Relaxed structures: Li3Sb

In Li3Sb, every Sb atom was replaced by Au or Bi. Each began in the structure of Li3Sb, and the atoms and the lattice relaxed within its symmetry.

Li3Au (Fm-3m), relaxed in PBEsol (VASP):
{"group": "Fm-3m", "cell": {"a": 6.211}, "sites": [["Au", "4a", 0, 0, 0], ["Li", "4b", 0, 0, 0.5], ["Li", "8c", 0.25, 0.25, 0.25]]}

Li3Au (Fm-3m), relaxed in RPBE (SIESTA):
{"group": "Fm-3m", "cell": {"a": 6.361}, "sites": [["Au", "4a", 0, 0, 0], ["Li", "4b", 0, 0, 0.5], ["Li", "8c", 0.25, 0.25, 0.25]]}

Li3Bi (Fm-3m), relaxed in RPBE (SIESTA):
{"group": "Fm-3m", "cell": {"a": 6.844}, "sites": [["Bi", "4a", 0, 0, 0], ["Li", "4b", 0, 0, 0.5], ["Li", "8c", 0.25, 0.25, 0.25]]}

Li3Bi (Fm-3m), held on the lattice of Li3Sb, relaxed in PBEsol (VASP):
{"group": "Fm-3m", "cell": {"a": 6.492}, "sites": [["Bi", "4a", 0, 0, 0], ["Li", "4b", 0, 0, 0.5], ["Li", "8c", 0.25, 0.25, 0.25]]}

Li3Bi (Fm-3m), held on the lattice of Li3Sb, relaxed in PBE (GPAW):
{"group": "Fm-3m", "cell": {"a": 6.556}, "sites": [["Bi", "4a", 0, 0, 0], ["Li", "4b", 0, 0, 0.5], ["Li", "8c", 0.25, 0.25, 0.25]]}

Li3Bi (Fm-3m), held on the lattice of Li3Sb, relaxed in RPBE (SIESTA):
{"group": "Fm-3m", "cell": {"a": 6.649}, "sites": [["Bi", "4a", 0, 0, 0], ["Li", "4b", 0, 0, 0.5], ["Li", "8c", 0.25, 0.25, 0.25]]}
